Relaxed structures: PtSSe

Biaxial strain was applied to a sheet of PtSSe in its plane. Positive strain is tensile. Only the atoms relaxed in the strained cells.

A sheet of PtSSe, relaxed in r2SCAN (VASP):
6
Lattice="6.2702 0 0 0 3.6182 0 0 0 15.5906" pbc="T T F"
Se 3.659 0.905 6.469
S 0.519 2.714 6.56
Pt 1.526 0.905 7.787
Pt 4.744 2.714 7.803
S 5.752 0.905 9.031
Se 2.611 2.714 9.121

A sheet of PtSSe, -3% biaxial strain in its plane, relaxed in r2SCAN (VASP):
6
Lattice="6.0816 0 0 0 3.5093 0 0 0 15.5906" pbc="T T F"
Se 3.548 0.877 6.404
S 0.504 2.632 6.503
Pt 1.481 0.877 7.787
Pt 4.6 2.632 7.803
S 5.578 0.877 9.087
Se 2.534 2.632 9.187

A sheet of PtSSe, -3% biaxial strain in its plane, relaxed in PBEsol (VASP):
6
Lattice="6.0749 0 0 0 3.5037 0 0 0 15.5906" pbc="T T F"
Se 3.543 0.876 6.419
S 0.504 2.628 6.522
Pt 1.477 0.876 7.786
Pt 4.597 2.628 7.804
S 5.571 0.876 9.068
Se 2.532 2.628 9.171

A sheet of PtSSe, -1.5% biaxial strain in its plane, relaxed in r2SCAN (VASP):
6
Lattice="6.1757 0 0 0 3.5636 0 0 0 15.5906" pbc="T T F"
Se 3.603 0.891 6.437
S 0.511 2.673 6.532
Pt 1.504 0.891 7.787
Pt 4.672 2.673 7.803
S 5.664 0.891 9.059
Se 2.572 2.673 9.154

A sheet of PtSSe, -1.5% biaxial strain in its plane, relaxed in PBEsol (VASP):
6
Lattice="6.1688 0 0 0 3.5579 0 0 0 15.5906" pbc="T T F"
Se 3.598 0.889 6.455
S 0.511 2.668 6.553
Pt 1.499 0.889 7.786
Pt 4.669 2.668 7.804
S 5.657 0.889 9.038
Se 2.571 2.668 9.135

A sheet of PtSSe, +1.5% biaxial strain in its plane, relaxed in r2SCAN (VASP):
6
Lattice="6.3638 0 0 0 3.6721 0 0 0 15.5906" pbc="T T F"
Se 3.715 0.918 6.5
S 0.526 2.754 6.587
Pt 1.548 0.918 7.787
Pt 4.816 2.754 7.804
S 5.838 0.918 9.004
Se 2.649 2.754 9.091

A sheet of PtSSe, +1.5% biaxial strain in its plane, relaxed in PBEsol (VASP):
6
Lattice="6.3567 0 0 0 3.6663 0 0 0 15.5906" pbc="T T F"
Se 3.709 0.917 6.523
S 0.526 2.75 6.612
Pt 1.544 0.917 7.786
Pt 4.813 2.75 7.804
S 5.831 0.917 8.978
Se 2.648 2.75 9.068

A sheet of PtSSe, +3% biaxial strain in its plane, relaxed in r2SCAN (VASP):
6
Lattice="6.4578 0 0 0 3.7264 0 0 0 15.5906" pbc="T T F"
Se 3.77 0.932 6.529
S 0.533 2.795 6.614
Pt 1.571 0.932 7.787
Pt 4.887 2.795 7.803
S 5.925 0.932 8.976
Se 2.688 2.795 9.062

A sheet of PtSSe, +3% biaxial strain in its plane, relaxed in PBEsol (VASP):
6
Lattice="6.4506 0 0 0 3.7205 0 0 0 15.5906" pbc="T T F"
Se 3.765 0.93 6.555
S 0.533 2.79 6.641
Pt 1.567 0.93 7.786
Pt 4.884 2.79 7.804
S 5.918 0.93 8.949
Se 2.686 2.79 9.036
